Relaxed structures: BaSi4O9

In BaSi4O9, every Ba atom was replaced by Sr or Pb. Each began in the structure of BaSi4O9, and the atoms and the lattice relaxed within its symmetry.

BaSi4O9 (P-6c2), relaxed in r2SCAN (VASP):
{"group": "P-6c2", "cell": {"a": 6.512, "c": 9.383}, "sites": [["Ba", "2a", 0, 0, 0], ["O", "6k", 0.4025, 0.1456, 0.75], ["O", "12l", 0.1104, 0.4395, 0.107], ["Si", "2c", "1/3", "2/3", 0], ["Si", "6k", 0.4542, 0.0327, 0.25]]}

BaSi4O9 (P-6c2), relaxed in PBEsol (VASP):
{"group": "P-6c2", "cell": {"a": 6.502, "c": 9.424}, "sites": [["Ba", "2a", 0, 0, 0], ["O", "6k", 0.4, 0.1435, 0.75], ["O", "12l", 0.1105, 0.4369, 0.1064], ["Si", "2c", "1/3", "2/3", 0], ["Si", "6k", 0.4532, 0.0318, 0.25]]}

BaSi4O9 (P-6c2), relaxed in TM (VASP):
{"group": "P-6c2", "cell": {"a": 6.508, "c": 9.403}, "sites": [["Ba", "2a", 0, 0, 0], ["O", "6k", 0.3993, 0.1436, 0.75], ["O", "12l", 0.1104, 0.4377, 0.1064], ["Si", "2c", "1/3", "2/3", 0], ["Si", "6k", 0.4541, 0.0319, 0.25]]}

SrSi4O9 (P-6c2), relaxed in PBEsol (VASP):
{"group": "P-6c2", "cell": {"a": 6.394, "c": 9.462}, "sites": [["O", "6k", 0.3967, 0.1367, 0.75], ["O", "12l", 0.11, 0.4289, 0.1056], ["Si", "2c", "1/3", "2/3", 0], ["Si", "6k", 0.4471, 0.0306, 0.25], ["Sr", "2a", 0, 0, 0]]}

SrSi4O9 (P-6c2), relaxed in TM (VASP):
{"group": "P-6c2", "cell": {"a": 6.396, "c": 9.442}, "sites": [["O", "6k", 0.3957, 0.1365, 0.75], ["O", "12l", 0.1097, 0.4295, 0.1055], ["Si", "2c", "1/3", "2/3", 0], ["Si", "6k", 0.4478, 0.0307, 0.25], ["Sr", "2a", 0, 0, 0]]}

PbSi4O9 (P-6c2), relaxed in PBEsol (VASP):
{"group": "P-6c2", "cell": {"a": 6.41, "c": 9.467}, "sites": [["O", "6k", 0.3987, 0.1371, 0.75], ["O", "12l", 0.1107, 0.4301, 0.1058], ["Pb", "2a", 0, 0, 0], ["Si", "2c", "1/3", "2/3", 0], ["Si", "6k", 0.4466, 0.032, 0.25]]}

PbSi4O9 (P-6c2), relaxed in TM (VASP):
{"group": "P-6c2", "cell": {"a": 6.413, "c": 9.444}, "sites": [["O", "6k", 0.3978, 0.137, 0.75], ["O", "12l", 0.1104, 0.4306, 0.1057], ["Pb", "2a", 0, 0, 0], ["Si", "2c", "1/3", "2/3", 0], ["Si", "6k", 0.4475, 0.0321, 0.25]]}

SrSi4O9 (P-6c2), held on the lattice of BaSi4O9, relaxed in r2SCAN (VASP):
{"group": "P-6c2", "cell": {"a": 6.512, "c": 9.383}, "sites": [["O", "6k", 0.4034, 0.1435, 0.75], ["O", "12l", 0.1103, 0.4343, 0.1066], ["Si", "2c", "1/3", "2/3", 0], ["Si", "6k", 0.4511, 0.0331, 0.25], ["Sr", "2a", 0, 0, 0]]}

SrSi4O9 (P-6c2), held on the lattice of BaSi4O9, relaxed in PBEsol (VASP):
{"group": "P-6c2", "cell": {"a": 6.502, "c": 9.424}, "sites": [["O", "6k", 0.4011, 0.1416, 0.75], ["O", "12l", 0.1105, 0.4319, 0.106], ["Si", "2c", "1/3", "2/3", 0], ["Si", "6k", 0.4502, 0.0323, 0.25], ["Sr", "2a", 0, 0, 0]]}

SrSi4O9 (P-6c2), held on the lattice of BaSi4O9, relaxed in TM (VASP):
{"group": "P-6c2", "cell": {"a": 6.509, "c": 9.403}, "sites": [["O", "6k", 0.4004, 0.1415, 0.75], ["O", "12l", 0.1103, 0.4325, 0.106], ["Si", "2c", "1/3", "2/3", 0], ["Si", "6k", 0.451, 0.0324, 0.25], ["Sr", "2a", 0, 0, 0]]}
